Relaxed structures: Ru2CoPtAl4

One point defect at a time was put into Ru2CoPtAl4: Co vacancy; Pt-on-Ru antisite; Ru-on-Pt antisite. The perfect cell has 32 atoms. Its lattice was held, and the atoms relaxed.

Ru2CoPtAl4 (Cmmm), spin-polarized, relaxed in r2SCAN+rVV10:
{"group": "Cmmm", "cell": {"a": 5.944, "b": 11.675, "c": 2.998}, "sites": [["Al", "8p", 0.2375, 0.3724, 0], ["Co", "2c", 0, 0.5, 0.5], ["Pt", "2d", 0, 0, 0.5], ["Ru", "4j", 0, 0.2475, 0.5]]}

A neutral Co vacancy in Ru2CoPtAl4 (Cmmm), 32-atom cell, spin-polarized, relaxed in r2SCAN:
{"group": "C2/m", "cell": {"a": 8.463, "b": 11.699, "c": 8.463, "beta": 90.51}, "sites": [["Al", "8j", 0.0058, 0.372, 0.2571], ["Al", "8j", 0.0063, 0.1271, 0.7574], ["Al", "8j", 0.2416, 0.1267, 0.9938], ["Al", "8j", 0.2436, 0.3717, 0.494], ["Co", "2d", 0, 0.5, 0.5], ["Co", "4i", 0.2451, 0.5, 0.2545], ["Pt", "2b", 0, 0.5, 0], ["Pt", "2c", 0, 0, 0.5], ["Pt", "4i", 0.2489, 0.5, 0.7488], ["Ru", "4g", 0, 0.2538, 0], ["Ru", "4h", 0, 0.2471, 0.5], ["Ru", "8j", 0.2498, 0.2472, 0.2486]]}

A neutral Co vacancy in Ru2CoPtAl4 (Cmmm), 32-atom cell, spin-polarized, relaxed in PBEsol:
{"group": "C2/m", "cell": {"a": 8.417, "b": 11.708, "c": 8.417, "beta": 90.6}, "sites": [["Al", "8j", 0.0062, 0.3726, 0.2581], ["Al", "8j", 0.0065, 0.1261, 0.7588], ["Al", "8j", 0.2398, 0.1255, 0.9935], ["Al", "8j", 0.2428, 0.3723, 0.4937], ["Co", "2d", 0, 0.5, 0.5], ["Co", "4i", 0.2452, 0.5, 0.2544], ["Pt", "2b", 0, 0.5, 0], ["Pt", "2c", 0, 0, 0.5], ["Pt", "4i", 0.2487, 0.5, 0.7488], ["Ru", "4g", 0, 0.2551, 0], ["Ru", "4h", 0, 0.2459, 0.5], ["Ru", "8j", 0.2498, 0.2468, 0.2483]]}

A neutral Co vacancy in Ru2CoPtAl4 (Cmmm), 32-atom cell, spin-polarized, relaxed in r2SCAN+rVV10:
{"group": "C2/m", "cell": {"a": 8.443, "b": 11.675, "c": 8.443, "beta": 90.49}, "sites": [["Al", "8j", 0.0059, 0.3722, 0.2573], ["Al", "8j", 0.0063, 0.1267, 0.7579], ["Al", "8j", 0.241, 0.1263, 0.9938], ["Al", "8j", 0.2434, 0.3719, 0.4939], ["Co", "2d", 0, 0.5, 0.5], ["Co", "4i", 0.2452, 0.5, 0.2544], ["Pt", "2b", 0, 0.5, 0], ["Pt", "2c", 0, 0, 0.5], ["Pt", "4i", 0.2486, 0.5, 0.7486], ["Ru", "4g", 0, 0.2542, 0], ["Ru", "4h", 0, 0.2469, 0.5], ["Ru", "8j", 0.2498, 0.2472, 0.2486]]}

A neutral Pt-on-Ru antisite in Ru2CoPtAl4 (Cmmm), 32-atom cell, spin-polarized, relaxed in r2SCAN:
32
Lattice="2.9789 -5.8497 3.0054 2.9789 5.8497 3.0054 -5.9577 0 6.0108" pbc="T T T"
Pt 0.007 0.003 1.498
Al 1.562 -1.504 3.004
Al 1.527 1.464 3.048
Ru 0 -2.898 4.508
Ru 3.012 -2.949 4.508
Co -2.98 0.001 4.507
Pt 0 -0.02 4.508
Co 2.98 0.001 4.509
Ru 0 2.896 4.508
Ru 2.979 2.956 4.477
Al -1.416 -4.348 6.009
Al 1.42 -4.35 6.012
Al -4.355 -1.465 6.046
Al -1.562 -1.504 6.013
Al 1.561 -1.497 6.013
Al 4.357 -1.457 6.046
Al -1.527 1.464 5.968
Al 1.558 1.5 6.01
Al 4.395 1.501 6.013
Al -1.378 4.392 5.975
Al 1.418 4.352 6.009
Ru -2.979 -2.967 7.514
Ru 0 -2.894 7.545
Co -2.979 0.036 7.514
Pt -0.007 0.003 7.519
Co 2.979 0.02 7.514
Pt -2.979 2.936 7.514
Ru -0.033 2.9 7.514
Al -1.448 -4.384 8.975
Al -1.602 -1.465 8.981
Al -1.531 1.466 9.058
Pt 0 -0.041 10.519

A neutral Pt-on-Ru antisite in Ru2CoPtAl4 (Cmmm), 32-atom cell, spin-polarized, relaxed in PBEsol:
32
Lattice="2.9604 -5.854 2.9916 2.9604 5.854 2.9916 -5.9207 0 5.9831" pbc="T T T"
Pt 0.009 0.004 1.492
Al 1.554 -1.507 2.99
Al 1.524 1.467 3.032
Ru 2.994 -2.958 4.487
Ru 0 -2.895 4.487
Co -2.963 0 4.491
Pt 0 -0.02 4.487
Co 2.963 0 4.484
Ru 0 2.89 4.487
Ru 2.961 2.965 4.456
Al -4.393 1.468 5.945
Al -1.524 1.467 5.943
Al -1.367 4.394 5.947
Al -1.404 -4.35 5.981
Al 1.409 -4.352 5.984
Al -4.325 -1.467 6.019
Al -1.554 -1.507 5.985
Al 1.554 -1.5 5.985
Al 4.327 -1.46 6.019
Al 1.552 1.502 5.982
Al 4.365 1.504 5.985
Al 1.407 4.354 5.981
Ru -2.96 -2.976 7.479
Ru -0.001 -2.889 7.51
Co -2.96 0.036 7.479
Pt -0.009 0.004 7.483
Co 2.96 0.021 7.479
Pt -2.96 2.948 7.479
Ru -0.034 2.896 7.479
Al -1.595 -1.467 8.939
Al -1.528 1.468 9.013
Pt 0 -0.039 10.47

A neutral Pt-on-Ru antisite in Ru2CoPtAl4 (Cmmm), 32-atom cell, spin-polarized, relaxed in r2SCAN+rVV10:
32
Lattice="2.972 -5.8376 2.9977 2.972 5.8376 2.9977 -5.944 0 5.9954" pbc="T T T"
Pt 0.006 0.003 1.494
Al 1.559 -1.5 2.996
Al 1.525 1.46 3.04
Ru 0 -2.891 4.497
Ru 3.005 -2.944 4.496
Co -2.973 0.001 4.496
Pt 0 -0.02 4.497
Co 2.973 0.001 4.498
Ru 0 2.889 4.497
Ru 2.972 2.951 4.465
Al -1.412 -4.341 5.994
Al 1.417 -4.342 5.996
Al -4.345 -1.461 6.03
Al -1.559 -1.5 5.997
Al 1.558 -1.493 5.997
Al 4.347 -1.454 6.03
Al -4.416 1.462 5.955
Al -1.525 1.46 5.953
Al 1.555 1.496 5.994
Al 4.384 1.497 5.997
Al 1.414 4.345 5.994
Al -1.375 4.384 5.96
Ru -2.972 -2.962 7.494
Ru 0 -2.887 7.526
Co -2.972 0.036 7.494
Pt -0.006 0.003 7.499
Co 2.972 0.02 7.494
Pt -2.972 2.931 7.494
Ru -0.033 2.893 7.494
Al -1.599 -1.461 8.958
Al -1.528 1.462 9.034
Pt 0 -0.041 10.492

A neutral Ru-on-Pt antisite in Ru2CoPtAl4 (Cmmm), 32-atom cell, spin-polarized, relaxed in r2SCAN:
{"group": "C2/m", "cell": {"a": 8.463, "b": 11.699, "c": 8.463, "beta": 90.51}, "sites": [["Al", "8j", 0.006, 0.3724, 0.2562], ["Al", "8j", 0.008, 0.1264, 0.7517], ["Al", "8j", 0.2434, 0.1278, 0.9936], ["Al", "8j", 0.2484, 0.3738, 0.4923], ["Co", "2a", 0, 0, 0], ["Co", "2d", 0, 0.5, 0.5], ["Co", "4i", 0.2479, 0.5, 0.2475], ["Pt", "2b", 0, 0.5, 0], ["Pt", "4i", 0.2483, 0, 0.251], ["Ru", "2c", 0, 0, 0.5], ["Ru", "4g", 0, 0.2513, 0], ["Ru", "4h", 0, 0.2516, 0.5], ["Ru", "8j", 0.2494, 0.2471, 0.2497]]}

A neutral Ru-on-Pt antisite in Ru2CoPtAl4 (Cmmm), 32-atom cell, spin-polarized, relaxed in PBEsol:
{"group": "C2/m", "cell": {"a": 8.417, "b": 11.708, "c": 8.417, "beta": 90.6}, "sites": [["Al", "8j", 0.0063, 0.3727, 0.2564], ["Al", "8j", 0.008, 0.126, 0.7517], ["Al", "8j", 0.2432, 0.1275, 0.9935], ["Al", "8j", 0.2485, 0.3742, 0.4923], ["Co", "2a", 0, 0, 0], ["Co", "2d", 0, 0.5, 0.5], ["Co", "4i", 0.2479, 0.5, 0.2474], ["Pt", "2b", 0, 0.5, 0], ["Pt", "4i", 0.2487, 0, 0.2506], ["Ru", "2c", 0, 0, 0.5], ["Ru", "4g", 0, 0.2519, 0], ["Ru", "4h", 0, 0.2511, 0.5], ["Ru", "8j", 0.2495, 0.2465, 0.2496]]}

A neutral Ru-on-Pt antisite in Ru2CoPtAl4 (Cmmm), 32-atom cell, spin-polarized, relaxed in r2SCAN+rVV10:
{"group": "C2/m", "cell": {"a": 8.443, "b": 11.675, "c": 8.443, "beta": 90.49}, "sites": [["Al", "8j", 0.0061, 0.3726, 0.2563], ["Al", "8j", 0.0081, 0.1262, 0.7519], ["Al", "8j", 0.2433, 0.1277, 0.9936], ["Al", "8j", 0.2483, 0.374, 0.4923], ["Co", "2a", 0, 0, 0], ["Co", "2d", 0, 0.5, 0.5], ["Co", "4i", 0.2478, 0.5, 0.2475], ["Pt", "2b", 0, 0.5, 0], ["Pt", "4i", 0.2485, 0, 0.2508], ["Ru", "2c", 0, 0, 0.5], ["Ru", "4g", 0, 0.2515, 0], ["Ru", "4h", 0, 0.2515, 0.5], ["Ru", "8j", 0.2494, 0.2471, 0.2497]]}
